Relaxed structures from a DFT study of Ge on Si's site in ZrSiO4 (I41/amd)

They can include metastable forms and reference structures, such as a clean host or a free molecule. Learned potentials proposed many of the starting structures, and made any amorphous part.

A periodic cell (GeO64Si15Zr16), relaxed in r2SCAN:
96
Lattice="6.6226 -6.6226 5.988 6.6226 6.6226 5.988 -6.6226 -6.6226 5.988" pbc="T T T"
O -1.218 -1.638 2.668
O 1.218 -1.636 2.668
Si 0 -1.65 3.742
Zr 3.336 1.656 3.766
O 3.31 -2.875 4.168
O 3.323 -0.435 4.17
O 0.001 -2.877 4.807
O -0.002 -0.439 4.827
Zr 0 -4.969 5.241
Si 3.313 -1.655 5.239
O -4.53 -4.968 5.655
O -2.09 -4.966 5.672
O 2.091 -4.967 5.672
O 4.531 -4.965 5.656
O 2.102 1.655 5.706
O 4.544 1.655 5.676
O 2.093 -1.656 6.31
O 4.532 -1.646 6.31
Si -3.317 -4.968 6.737
Si 3.318 -4.967 6.738
Zr 0.001 -1.664 6.731
Zr 6.623 -1.631 6.714
Zr 6.622 4.941 6.713
Si 3.329 1.656 6.757
O 6.62 -6.234 7.036
O 6.626 -3.7 7.041
O 0 -6.186 7.155
O 0 -3.749 7.154
O 6.623 0.44 7.168
O 6.624 2.872 7.169
O -3.327 -6.186 7.811
O 3.329 -6.186 7.812
O -3.33 -3.75 7.812
O 3.329 -3.749 7.812
O 3.332 0.433 7.823
O 3.333 2.878 7.824
Zr -3.313 -8.275 8.235
Zr 3.314 -8.275 8.231
Si 0.001 -4.968 8.226
Ge 6.623 -4.967 8.236
Zr 3.316 -1.659 8.235
Si 6.623 1.656 8.242
O -1.223 -8.258 8.643
O 1.223 -8.258 8.644
O -1.223 -1.677 8.645
O 1.223 -1.677 8.645
O 5.405 -1.673 8.656
O 7.841 -1.671 8.655
O -1.216 -4.967 9.299
O 1.216 -4.967 9.3
O 5.405 1.655 9.314
O 7.841 1.655 9.314
O 5.354 -4.969 9.431
O 7.891 -4.977 9.431
Si 0 -8.262 9.71
Si 0 -1.673 9.711
Si 6.623 -1.663 9.729
Zr 3.319 1.655 9.738
Zr 9.928 1.655 9.74
Zr 3.285 -4.967 9.753
O 3.312 -9.497 10.156
O 3.303 -7.058 10.158
O 3.301 -2.877 10.159
O 9.944 -2.877 10.158
O 3.311 -0.437 10.158
O 9.936 -0.437 10.158
O 0 -9.487 10.761
O 0 -7.047 10.791
O 0 -2.889 10.791
O 6.624 -2.876 10.811
O 0.001 -0.445 10.761
O 6.622 -0.436 10.796
Zr 0 -11.587 11.178
Si 3.311 -8.278 11.228
Zr 0 -4.967 11.228
Si 3.311 -1.657 11.228
Si 9.935 -1.657 11.228
Zr 6.625 -4.966 11.276
O 2.08 -4.968 11.664
O 4.522 -4.968 11.694
O 2.091 -8.268 12.298
O 4.53 -8.28 12.3
O 2.09 -1.665 12.298
O 4.53 -1.657 12.299
O 8.715 -1.656 12.298
O 11.156 -1.666 12.297
Si 3.295 -4.967 12.745
Zr 6.624 -1.649 12.717
O 6.623 -6.195 13.161
O 6.623 -3.741 13.161
O 3.291 -6.19 13.811
O 3.29 -3.745 13.812
Zr 3.307 -8.283 14.224
Si 6.623 -4.967 14.221
O 5.397 -4.968 15.281
O 7.85 -4.968 15.281

A periodic cell (GeO64Si15Zr16, charge +2), relaxed in r2SCAN:
96
Lattice="6.6226 -6.6226 5.988 6.6226 6.6226 5.988 -6.6226 -6.6226 5.988" pbc="T T T"
O -1.245 -1.747 2.709
O 1.19 -1.603 2.669
Si -0.015 -1.658 3.769
Zr 3.469 1.637 3.818
O 3.294 -2.879 4.143
O 3.314 -0.441 4.187
O 0.022 -2.881 4.833
O -0.013 -0.438 4.846
Zr 0.005 -4.962 5.237
Si 3.296 -1.673 5.24
O 4.526 -4.984 5.622
O 2.086 -4.949 5.646
O -2.158 -4.956 5.664
O 2.16 1.634 5.749
O 4.608 1.653 5.703
O -4.692 -5.079 5.854
O 2.088 -1.676 6.335
O 4.53 -1.654 6.29
Si 3.312 -4.982 6.707
Zr 6.604 -1.506 6.664
Si -3.344 -5.001 6.768
Zr -0.003 -1.66 6.766
Si 3.392 1.642 6.784
Zr 6.585 4.907 6.801
O 6.56 -3.597 6.93
O 0.001 -6.168 7.135
O 0.009 -3.736 7.158
O 6.665 0.492 7.16
O 6.646 2.895 7.17
O 6.172 -6.095 7.644
O 3.239 -6.21 7.772
O -3.43 -3.769 7.833
O 3.361 -3.778 7.806
O 3.38 0.425 7.849
O 3.37 2.861 7.846
O -3.262 -6.195 7.858
Zr -3.315 -8.29 8.226
Zr 3.287 -8.305 8.233
Si 0.031 -4.956 8.21
Ge 7.058 -4.584 8.199
Zr 3.304 -1.661 8.235
Si 6.636 1.683 8.253
O -1.228 -8.212 8.612
O 1.208 -8.216 8.613
O 7.821 -1.778 8.636
O 5.395 -1.61 8.617
O -1.218 -1.602 8.692
O 1.212 -1.602 8.707
O 5.51 -5.385 8.855
O 1.247 -4.95 9.29
O -1.158 -4.927 9.306
O 5.421 1.659 9.325
O 7.856 1.666 9.306
O 8.001 -4.988 9.534
Si -0.011 -8.198 9.676
Zr 3.266 -5.005 9.667
Si 6.593 -1.685 9.705
Zr 3.338 1.637 9.736
Zr 9.925 1.652 9.694
Si -0.009 -1.582 9.786
O 3.332 -7.08 10.133
O 3.315 -2.897 10.136
O 9.894 -0.443 10.142
O 3.232 -9.532 10.188
O 9.997 -2.887 10.159
O 3.284 -0.442 10.175
O -0.018 -9.432 10.709
O 6.521 -2.996 10.671
O 0 -6.986 10.762
O -0.002 -2.832 10.831
O 6.637 -0.484 10.796
O -0.033 -0.385 10.924
Zr -0.056 -11.48 11.094
Si 3.301 -8.289 11.23
Zr 0.064 -4.908 11.226
Si 3.286 -1.679 11.227
Si 9.928 -1.664 11.223
Zr 6.729 -5.015 11.348
O 4.587 -4.994 11.531
O 2.138 -4.971 11.618
O 4.524 -8.322 12.309
O 2.078 -8.224 12.294
O 2.066 -1.653 12.315
O 4.521 -1.675 12.281
O 8.689 -1.726 12.268
O 11.137 -1.636 12.321
Si 3.386 -4.975 12.665
Zr 6.603 -1.637 12.702
O 6.655 -3.735 13.138
O 6.656 -6.177 13.176
O 3.365 -3.757 13.745
O 3.364 -6.186 13.757
Zr 3.317 -8.272 14.22
Si 6.655 -4.941 14.22
O 5.413 -4.939 15.257
O 7.858 -4.945 15.308

A periodic cell (GeO64Si15Zr16, charge -2), relaxed in r2SCAN:
96
Lattice="6.6226 -6.6226 5.988 6.6226 6.6226 5.988 -6.6226 -6.6226 5.988" pbc="T T T"
O 0.593 0.306 0.741
O -1.207 -1.713 2.621
O 1.237 -1.64 2.678
Si -0.008 -1.623 3.712
Zr 3.197 1.645 3.736
O 3.325 -2.883 4.185
O 3.322 -0.448 4.152
O 0.007 -2.853 4.794
O -0.066 -0.423 4.808
Zr 0.025 -4.95 5.232
Si 3.316 -1.653 5.238
O -4.425 -4.783 5.56
O -2.042 -4.965 5.681
O 2.119 -4.981 5.679
O 4.551 -5.03 5.664
O 2.079 1.648 5.705
O 4.522 1.643 5.663
O 4.525 -1.655 6.317
O 2.085 -1.629 6.291
Zr 6.657 4.988 6.647
Si -3.302 -4.952 6.715
Zr 6.61 -1.81 6.744
Zr -0.013 -1.645 6.702
Si 3.315 1.65 6.74
Si 3.349 -4.969 6.755
O 6.587 -3.826 7.079
O 0.018 -3.75 7.141
O 6.647 2.841 7.143
O 0.016 -6.179 7.158
O 6.618 0.388 7.18
O -3.333 -6.204 7.749
O -3.33 -3.759 7.815
O 3.309 -3.722 7.784
O 3.333 0.434 7.818
O 3.323 2.881 7.8
O 3.322 -6.164 7.857
Zr -3.32 -8.288 8.22
Zr 3.34 -8.254 8.232
Ge 6.325 -5.371 8.237
Si -0.015 -4.959 8.237
Zr 3.303 -1.662 8.235
Si 6.639 1.63 8.22
O -1.22 -8.27 8.646
O -1.249 -1.77 8.592
O 1.202 -1.68 8.614
O 1.23 -8.261 8.659
O 5.386 -1.681 8.704
O 7.831 -1.7 8.653
O -1.253 -4.977 9.28
O 1.197 -4.954 9.312
O 5.419 1.666 9.3
O 7.849 1.657 9.315
O 7.81 -4.976 9.393
Si 0 -8.278 9.722
O 5.275 -4.485 9.652
Si -0.036 -1.722 9.661
Si 6.631 -1.656 9.743
Zr 3.34 1.685 9.719
Zr 3.338 -4.929 9.81
Zr 9.952 1.64 9.757
O 3.352 -9.464 10.116
O 3.217 -2.831 10.133
O 9.927 -0.457 10.145
O 3.328 -7.043 10.168
O 9.924 -2.884 10.172
O 3.29 -0.406 10.188
O -0.136 -0.474 10.646
O 0.007 -9.512 10.759
O -0.012 -7.075 10.801
O 0.003 -2.905 10.773
O 6.633 -0.399 10.778
O 6.746 -2.792 10.893
Zr 0.078 -11.637 11.217
Si 3.306 -8.274 11.218
Zr -0.027 -5.006 11.226
Zr 6.579 -4.9 11.226
Si 3.316 -1.653 11.227
Si 9.941 -1.658 11.229
O 2.067 -4.971 11.678
O 4.507 -5.034 11.798
O 2.082 -8.3 12.282
O 4.513 -8.291 12.295
O 2.132 -1.792 12.309
O 4.557 -1.663 12.272
O 8.743 -1.614 12.324
O 11.165 -1.639 12.288
Zr 6.645 -1.635 12.731
Si 3.255 -4.991 12.784
O 6.615 -6.206 13.162
O 6.631 -3.735 13.172
O 3.225 -6.217 13.841
O 3.281 -3.766 13.846
Zr 3.289 -8.305 14.216
Si 6.618 -4.978 14.216
O 5.387 -4.966 15.264
O 7.859 -4.986 15.263

A periodic cell (GeO64Si15Zr16, charge -1, atomic moments summing to 0.7 μB), relaxed in r2SCAN:
96
Lattice="6.6226 -6.6226 5.988 6.6226 6.6226 5.988 -6.6226 -6.6226 5.988" pbc="T T T"
O 0.353 0.32 0.889
O -1.197 -1.614 2.623
O 1.239 -1.664 2.673
Si 0.005 -1.626 3.72
Zr 3.248 1.645 3.743
O 3.327 -2.887 4.181
O 3.321 -0.445 4.156
O -0.008 -2.859 4.788
O -0.037 -0.419 4.808
Zr 0.016 -4.958 5.235
Si 3.316 -1.656 5.235
O -4.473 -4.889 5.59
O -2.064 -4.969 5.675
O 2.113 -4.985 5.68
O 4.554 -5.008 5.663
O 2.086 1.65 5.701
O 4.526 1.644 5.66
O 4.527 -1.654 6.314
O 2.087 -1.64 6.291
Si -3.311 -4.967 6.721
Si 3.346 -4.968 6.749
Zr -0.007 -1.657 6.707
Zr 6.617 -1.728 6.73
Si 3.319 1.653 6.743
Zr 6.642 4.936 6.664
O 6.625 -3.776 7.061
O 0.006 -3.75 7.142
O 0.006 -6.182 7.153
O 6.617 0.397 7.173
O 6.631 2.842 7.155
O -3.345 -6.201 7.775
O 3.363 -6.169 7.846
O -3.332 -3.761 7.807
O 3.304 -3.732 7.794
O 3.332 0.433 7.815
O 3.334 2.883 7.804
Zr -3.314 -8.286 8.228
Zr 3.329 -8.265 8.228
Ge 6.435 -5.173 8.23
Si -0.021 -4.962 8.228
Zr 3.309 -1.663 8.233
Si 6.634 1.627 8.229
O -1.218 -8.269 8.644
O -1.236 -1.732 8.614
O 1.213 -1.689 8.617
O 1.232 -8.259 8.655
O 5.394 -1.69 8.681
O 7.836 -1.688 8.653
O -1.251 -4.98 9.285
O 1.193 -4.967 9.303
O 5.416 1.657 9.305
O 7.847 1.651 9.315
O 7.825 -4.96 9.4
O 5.293 -4.635 9.573
Si 0.002 -8.279 9.716
Si -0.014 -1.712 9.676
Si 6.628 -1.662 9.736
Zr 3.334 1.665 9.721
Zr 3.287 -4.951 9.791
Zr 9.941 1.643 9.751
O 3.349 -9.482 10.129
O 3.249 -2.856 10.146
O 9.935 -0.452 10.147
O 3.318 -7.053 10.164
O 9.926 -2.886 10.163
O 3.309 -0.424 10.166
O -0.046 -0.469 10.685
O 0.004 -9.511 10.759
O -0.007 -7.072 10.798
O -0.001 -2.914 10.772
O 6.628 -0.415 10.783
O 6.693 -2.824 10.867
Zr 0.044 -11.62 11.188
Si 3.311 -8.28 11.221
Zr -0.025 -5.002 11.224
Si 3.318 -1.655 11.223
Si 9.938 -1.661 11.225
Zr 6.601 -4.928 11.257
O 2.062 -4.976 11.674
O 4.506 -5.002 11.761
O 2.087 -8.295 12.285
O 4.521 -8.285 12.297
O 2.115 -1.733 12.299
O 4.546 -1.661 12.285
O 11.164 -1.654 12.284
O 8.734 -1.624 12.314
Zr 6.637 -1.64 12.726
Si 3.262 -4.985 12.77
O 6.614 -6.203 13.16
O 6.629 -3.738 13.169
O 3.248 -6.211 13.828
O 3.28 -3.76 13.833
Zr 3.295 -8.302 14.218
Si 6.621 -4.976 14.217
O 5.393 -4.975 15.272
O 7.858 -4.975 15.265

A periodic cell (GeO168Si41Zr42), relaxed in r2SCAN:
252
Lattice="-13.2452 0 5.988 -6.6226 -13.2452 0 3.3113 3.3113 14.9701" pbc="T T T"
O -4.529 -8.265 0.317
Si -3.31 -4.966 0.748
O -6.626 -12.859 1.053
O -6.623 -10.318 1.052
O -9.922 -12.808 1.824
O -3.312 -6.186 1.82
O -3.309 -3.747 1.821
Ge -6.625 -11.588 2.245
Si -6.622 -4.955 2.246
Zr -3.308 -1.653 2.245
O -7.841 -8.29 2.666
O -5.404 -8.288 2.666
O -5.4 -1.651 2.671
O -1.218 -1.643 2.667
O -12.041 -11.588 3.32
O -7.841 -4.962 3.317
O -5.402 -4.96 3.317
O -7.895 -11.588 3.438
Si -6.623 -8.281 3.741
Zr -9.932 -4.968 3.742
Zr -3.311 -4.966 3.74
Si -6.619 -1.654 3.743
Zr -9.964 -11.588 3.768
O -9.946 -9.495 4.174
O -9.931 -7.058 4.168
O -3.315 -7.057 4.166
O -9.928 -2.877 4.163
O -3.307 -2.875 4.166
O -3.324 -0.438 4.173
O -13.247 -9.504 4.816
O -6.622 -9.494 4.826
O -13.245 -7.067 4.814
O -6.624 -7.057 4.809
O -6.621 -2.874 4.815
O -6.623 -0.435 4.817
O -0.001 -0.44 4.827
Zr -13.258 -11.592 5.244
Si -9.936 -8.275 5.243
Zr -13.245 -4.982 5.238
Zr -6.623 -4.966 5.237
Si -9.93 -1.659 5.236
Si -3.313 -1.658 5.242
Zr -6.623 -11.588 5.29
O -17.778 -11.59 5.651
O -15.342 -11.59 5.67
O -11.168 -11.588 5.678
O -8.728 -11.588 5.703
O -11.154 -4.969 5.663
O -8.715 -4.966 5.664
O -4.531 -4.964 5.661
O -2.092 -4.965 5.661
O -15.337 -8.284 6.311
O -11.155 -8.275 6.316
O -8.717 -8.278 6.316
O -4.53 -8.279 6.313
O -11.15 -1.668 6.305
O -8.713 -1.652 6.312
O -4.532 -1.658 6.315
O -2.094 -1.654 6.315
Si -16.567 -11.589 6.738
Zr -13.246 -8.285 6.739
Zr -6.624 -8.273 6.736
Si -9.934 -4.966 6.736
Si -3.312 -4.965 6.732
Zr -13.244 -1.686 6.713
Zr -6.623 -1.657 6.738
Si -9.951 -11.587 6.756
O -13.246 -10.373 7.165
O -6.624 -10.367 7.178
O -13.246 -6.198 7.161
O -6.625 -6.185 7.156
O -13.245 -3.763 7.161
O -6.626 -3.748 7.158
O -6.624 0.435 7.164
O -0.001 0.435 7.177
O -16.574 -10.371 7.812
O -9.951 -10.367 7.826
O -9.935 -6.185 7.809
O -3.311 -6.184 7.803
O -9.936 -3.746 7.809
O -3.312 -3.746 7.806
O -9.949 0.437 7.812
O -3.329 0.437 7.825
Si -13.238 -11.592 8.236
Zr -16.56 -8.279 8.233
Zr -9.936 -8.275 8.239
Zr -3.311 -8.278 8.229
Si -13.245 -4.98 8.234
Si -6.625 -4.967 8.23
Zr -9.936 -1.654 8.233
Zr -3.313 -1.653 8.236
Si 0.001 1.657 8.247
O -14.467 -8.283 8.659
O -12.027 -8.279 8.661
O -7.843 -8.276 8.659
O -5.403 -8.276 8.657
O -7.844 -1.654 8.657
O -5.405 -1.656 8.658
O -1.22 -1.656 8.657
O -12.027 -1.642 8.655
O -14.455 -11.59 9.309
O -12.021 -11.589 9.311
O -14.465 -4.974 9.305
O -12.026 -4.974 9.306
O -7.844 -4.967 9.303
O -5.405 -4.967 9.299
O -1.219 1.656 9.315
O 1.224 1.656 9.31
O -18.599 -11.591 9.426
Zr -9.933 -11.586 9.739
Si -13.248 -8.281 9.732
Si -6.623 -8.278 9.73
Zr -9.934 -4.966 9.729
Zr -3.311 -4.961 9.719
Si -13.245 -1.651 9.73
Si -6.625 -1.654 9.73
Si 0.001 -1.655 9.728
Zr -16.529 -11.589 9.755
O -3.312 -7.055 10.144
O -16.546 -9.495 10.16
O -9.932 -9.494 10.162
O -9.934 -7.056 10.157
O -9.938 -2.876 10.155
O -3.312 -2.869 10.15
O -9.921 -0.438 10.161
O -3.311 -0.432 10.159
O -13.244 -9.499 10.806
O -6.624 -9.498 10.802
O -13.247 -7.06 10.803
O -6.625 -7.057 10.801
O -13.245 -2.877 10.797
O -6.626 -2.873 10.801
O -6.622 -0.435 10.804
O 0.001 -0.436 10.802
Si -16.555 -8.275 11.229
Si -9.934 -8.274 11.231
Si -3.314 -8.276 11.211
Zr -13.245 -4.968 11.225
Zr -6.623 -4.965 11.222
Si -9.931 -1.659 11.23
Si -3.311 -1.653 11.227
Zr -6.611 1.656 11.231
Zr 0.004 1.655 11.23
O -8.715 -4.966 11.65
O -4.532 -4.946 11.633
O -2.091 -4.946 11.634
O 2.095 1.635 11.64
O -17.763 -11.591 11.69
O -15.323 -11.591 11.664
O -11.153 -4.967 11.651
O -4.525 1.659 11.656
O -2.088 1.659 11.656
O -15.336 -8.275 12.302
O -11.153 -8.275 12.303
O -8.715 -8.274 12.304
O -4.535 -8.276 12.281
O -11.151 -1.656 12.303
O -8.713 -1.66 12.303
O -4.53 -1.651 12.299
O -2.09 -1.651 12.299
Zr -13.245 -8.278 12.726
Zr -6.628 -8.277 12.723
Si -9.933 -4.967 12.723
Si -3.311 -4.949 12.703
Zr -13.245 -1.66 12.726
Zr -6.622 -1.656 12.724
Zr 0.001 -1.657 12.722
Si -9.916 1.653 12.742
Si -3.305 1.662 12.728
O -6.62 -10.371 13.148
O -13.243 -6.186 13.146
O -6.622 -6.184 13.145
O -13.243 -3.748 13.144
O -6.624 -3.746 13.144
O -6.613 0.436 13.15
O -0.002 0.435 13.147
O -13.236 -10.37 13.151
O -16.536 -10.371 13.809
O -9.931 -10.365 13.8
O -9.933 -6.186 13.796
O -3.312 -6.172 13.757
O -9.932 -3.749 13.796
O -3.31 -3.733 13.782
O -9.912 0.432 13.811
O -3.307 0.442 13.799
Zr -9.934 -8.275 14.225
Zr -3.315 -8.278 14.168
Si -13.243 -4.966 14.218
Si -6.625 -4.965 14.217
Zr -9.931 -1.66 14.224
Zr -3.309 -1.643 14.219
Si -6.614 1.655 14.222
Si 0 1.654 14.22
O -14.464 -8.277 14.645
O -12.026 -8.277 14.647
O -5.408 -8.277 14.634
O -12.024 -1.657 14.646
O -7.838 -1.661 14.646
O -5.399 -1.656 14.645
O -1.218 -1.653 14.645
O -7.844 -8.277 14.652
O -14.463 -4.965 15.287
O -12.024 -4.966 15.291
O -7.842 -4.971 15.293
O -5.405 -4.955 15.287
O 1.22 1.642 15.289
O -7.832 1.653 15.294
O -5.396 1.656 15.295
O -1.218 1.661 15.294
Si -13.246 -8.278 15.719
Si -6.62 -8.278 15.719
Zr -9.933 -4.969 15.717
Zr -3.311 -4.937 15.692
Si -6.619 -1.659 15.718
Zr -9.926 1.649 15.719
Zr -3.307 1.663 15.722
O -16.556 -9.5 16.137
O -9.94 -9.495 16.146
O -9.94 -7.058 16.145
O -9.932 -2.881 16.142
O -3.31 -2.86 16.141
O -9.932 -0.445 16.144
O -3.309 -0.425 16.143
O -13.245 -9.499 16.79
O -13.247 -7.058 16.79
O -6.611 -7.059 16.794
O -13.244 -2.874 16.789
O -6.618 -2.878 16.792
O -6.619 -0.439 16.79
Si -9.946 -8.276 17.217
Zr -13.245 -4.966 17.21
Zr -6.62 -4.97 17.216
Si -9.932 -1.664 17.216
Zr -6.617 1.653 17.212
O -11.152 -4.971 17.639
O -8.713 -4.972 17.639
O -8.71 1.634 17.627
O -4.527 1.658 17.641
O -15.338 -8.276 18.269
O -11.164 -8.278 18.291
O -11.152 -1.665 18.288
O -8.713 -1.666 18.288
Zr -13.248 -8.278 18.71
Si -9.933 -4.975 18.711
Si -9.93 1.637 18.697
O -13.248 -6.185 19.133
O -13.241 -3.747 19.132
O -6.623 2.873 19.134
O -9.932 2.861 19.748
O -9.931 0.42 19.774
Si -13.243 -4.965 20.206
O -12.024 -1.659 20.633

A periodic cell (GeO168Si41Zr42, charge -2), relaxed in r2SCAN:
252
Lattice="-13.2452 0 5.988 -6.6226 -13.2452 0 3.3113 3.3113 14.9701" pbc="T T T"
O -4.522 -8.29 0.316
Si -3.306 -4.965 0.747
O -6.648 -10.44 1.09
O -3.304 -6.184 1.819
O -3.311 -3.745 1.817
O -9.951 -12.803 1.864
Ge -6.95 -11.972 2.246
Si -6.618 -4.996 2.239
Zr -3.293 -1.639 2.246
O -1.221 -1.712 2.632
O -7.848 -8.307 2.713
O -5.399 -8.288 2.668
O -5.398 -1.662 2.668
O -12.037 -11.568 3.335
O -7.838 -4.967 3.314
O -5.398 -4.967 3.316
O -5.457 -11.592 3.402
O -7.972 -11.08 3.689
Zr -9.926 -4.971 3.73
Zr -3.309 -4.959 3.733
Si -6.617 -1.652 3.739
Zr -9.906 -11.557 3.84
Si -6.605 -8.273 3.756
O -9.889 -2.881 4.124
O -10.071 -9.458 4.197
O -9.924 -7.037 4.186
O -3.312 -7.046 4.172
O -3.313 -2.877 4.176
O -3.283 -0.438 4.184
O -13.249 -9.488 4.821
O -13.243 -7.057 4.816
O -6.626 -7.02 4.799
O -6.619 -2.87 4.811
O -6.615 -0.433 4.812
O -0.062 -0.424 4.819
O -6.492 -9.404 4.912
Zr -13.244 -11.585 5.236
Zr -6.671 -11.519 5.246
Zr -13.236 -4.972 5.247
Zr -6.62 -4.954 5.235
Si -9.91 -1.681 5.218
Si -3.311 -1.657 5.249
Si -9.96 -8.252 5.262
O -17.679 -11.415 5.558
O -15.302 -11.596 5.678
O -11.187 -11.587 5.712
O -11.14 -4.969 5.659
O -8.707 -4.952 5.666
O -4.527 -4.962 5.664
O -2.086 -4.958 5.661
O -8.748 -11.673 5.828
O -15.335 -8.274 6.309
O -8.724 -8.291 6.316
O -11.165 -8.237 6.35
O -4.505 -8.235 6.342
O -11.115 -1.81 6.281
O -4.536 -1.652 6.318
O -2.108 -1.668 6.339
O -8.694 -1.646 6.293
Zr -13.215 -1.619 6.638
O -19.293 -12.934 6.741
Si -16.556 -11.564 6.72
Zr -13.254 -8.28 6.749
Zr -6.613 -8.257 6.746
Si -9.926 -4.962 6.738
Si -3.307 -4.963 6.733
Zr -6.624 -1.643 6.741
Si -9.998 -11.609 6.814
O -13.218 -3.766 7.135
O -13.257 -10.362 7.175
O -6.655 -10.345 7.194
O -13.248 -6.196 7.171
O -6.623 -6.171 7.16
O -6.619 -3.735 7.166
O -6.627 0.437 7.175
O -0.01 0.429 7.186
O -16.561 -10.361 7.811
O -9.927 -6.184 7.812
O -3.296 -6.18 7.808
O -9.911 -3.754 7.822
O -3.317 -3.749 7.811
O -9.969 0.433 7.758
O -9.997 -10.371 7.863
O -3.41 0.424 7.888
Si -13.285 -11.586 8.246
Si -6.656 -11.586 8.234
Zr -16.565 -8.282 8.234
Zr -9.939 -8.277 8.249
Zr -3.304 -8.276 8.232
Si -13.237 -4.958 8.226
Si -6.619 -4.955 8.235
Zr -9.954 -1.645 8.213
Zr -3.322 -1.661 8.255
O -14.47 -8.271 8.665
O -12.029 -8.271 8.677
O -7.85 -8.264 8.668
O -5.401 -8.264 8.668
O -7.854 -1.655 8.657
O -5.413 -1.667 8.669
O -1.231 -1.658 8.664
O -12.019 -1.64 8.653
O -14.503 -11.59 9.31
O -12.066 -11.581 9.329
O -14.458 -4.955 9.302
O -12.021 -4.964 9.306
O -7.834 -4.965 9.311
O -5.397 -4.966 9.304
O -1.252 1.649 9.313
O 1.198 1.664 9.291
Zr -16.695 -11.586 9.722
Si -13.254 -8.268 9.739
Si -6.626 -8.274 9.735
Zr -9.927 -4.958 9.729
Zr -3.303 -4.971 9.726
Si -6.639 -1.659 9.732
Si -0.004 -1.657 9.724
Si -13.257 -1.622 9.703
Zr -3.352 1.651 9.768
O -3.295 -7.065 10.14
O -9.943 -0.435 10.142
O -16.567 -9.483 10.163
O -9.929 -9.494 10.179
O -9.927 -7.054 10.164
O -9.936 -2.876 10.156
O -3.313 -2.881 10.16
O -3.317 -0.445 10.185
O -13.25 -9.485 10.813
O -6.628 -9.502 10.794
O -6.627 -7.055 10.806
O -13.247 -7.045 10.807
O -13.242 -2.852 10.786
O -6.634 -2.88 10.804
O -6.631 -0.444 10.808
O -0.016 -0.441 10.799
Zr -13.291 -11.589 11.214
Si -16.552 -8.266 11.232
Si -9.921 -8.271 11.243
Si -3.309 -8.288 11.215
Zr -6.615 -4.973 11.234
Zr -13.241 -4.942 11.219
Si -3.314 -1.67 11.245
Si -9.94 -1.648 11.217
Zr -0.022 1.651 11.211
O -4.522 -4.968 11.638
O -2.082 -4.959 11.634
O -17.795 -11.573 11.69
O -15.348 -11.591 11.659
O -11.15 -4.966 11.651
O -8.709 -4.969 11.654
O -2.112 1.641 11.664
O -4.552 1.65 11.667
O -15.325 -8.273 12.299
O -11.144 -8.27 12.308
O -8.702 -8.275 12.316
O -4.541 -8.263 12.259
O -8.721 -1.653 12.294
O -4.537 -1.677 12.308
O -2.09 -1.675 12.309
O -11.157 -1.644 12.293
Si -16.563 -11.585 12.725
Zr -13.235 -8.273 12.725
Zr -6.594 -8.286 12.74
Si -9.93 -4.97 12.723
Si -3.3 -4.967 12.714
Zr -6.625 -1.659 12.724
Zr 0.001 -1.654 12.724
Zr -13.256 -1.628 12.707
Si -3.33 1.64 12.738
O -13.247 -10.367 13.147
O -6.636 -10.385 13.121
O -13.238 -6.178 13.146
O -6.615 -3.754 13.149
O -13.241 -3.735 13.137
O -6.631 0.43 13.146
O 0 0.431 13.149
O -6.611 -6.189 13.156
O -16.551 -10.366 13.8
O -9.939 -10.379 13.804
O -9.928 -6.189 13.797
O -3.289 -6.197 13.755
O -3.31 -3.755 13.786
O -9.934 -3.748 13.79
O -9.933 0.436 13.798
O -3.321 0.419 13.806
Zr -9.91 -8.284 14.231
Zr -3.238 -8.319 14.207
Si -13.237 -4.954 14.211
Si -6.614 -4.97 14.23
Zr -9.94 -1.661 14.213
Zr -3.311 -1.698 14.243
Si -6.62 1.654 14.212
Si -0.003 1.659 14.213
O -14.454 -8.278 14.641
O -12.014 -8.28 14.643
O -5.39 -8.338 14.638
O -12.028 -1.656 14.644
O -7.845 -1.674 14.639
O -5.409 -1.665 14.642
O -1.214 -1.654 14.646
O -7.82 -8.286 14.665
O -14.458 -4.956 15.282
O -12.018 -4.958 15.285
O -7.842 -4.963 15.29
O -5.401 -4.971 15.303
O -5.402 1.649 15.287
O -7.84 1.654 15.281
O -1.221 1.66 15.287
O 1.217 1.686 15.278
Si -13.234 -8.281 15.713
Si -6.587 -8.287 15.742
Zr -3.312 -5.117 15.726
Zr -9.923 -4.968 15.718
Si -6.627 -1.671 15.714
Zr -9.944 1.639 15.69
Zr -3.305 1.64 15.722
O -16.565 -9.512 16.133
O -9.921 -9.501 16.145
O -9.929 -7.061 16.14
O -9.936 -2.884 16.135
O -3.31 -2.902 16.143
O -9.926 -0.459 16.123
O -3.309 -0.452 16.146
O -13.235 -9.507 16.777
O -13.236 -7.053 16.774
O -6.615 -7.046 16.788
O -13.241 -2.874 16.787
O -6.622 -2.884 16.792
O -6.626 -0.443 16.773
Si -9.921 -8.278 17.219
Zr -13.234 -4.961 17.208
Zr -6.614 -4.986 17.233
Si -9.931 -1.667 17.21
Zr -6.624 1.651 17.199
O -11.146 -4.96 17.634
O -8.719 -4.95 17.631
O -11.175 1.55 17.562
O -8.723 1.606 17.595
O -4.525 1.662 17.634
O -15.316 -8.297 18.246
O -11.154 -8.28 18.277
O -11.154 -1.664 18.277
O -8.709 -1.665 18.279
Si -9.966 1.595 18.639
Zr -13.226 -8.262 18.7
Si -9.93 -4.964 18.712
O -13.197 -6.154 19.098
O -13.246 -3.734 19.138
O -6.647 2.87 19.138
O -10.06 2.844 19.619
O -9.933 0.404 19.743
Si -13.24 -4.962 20.203
O -12.021 -1.656 20.631
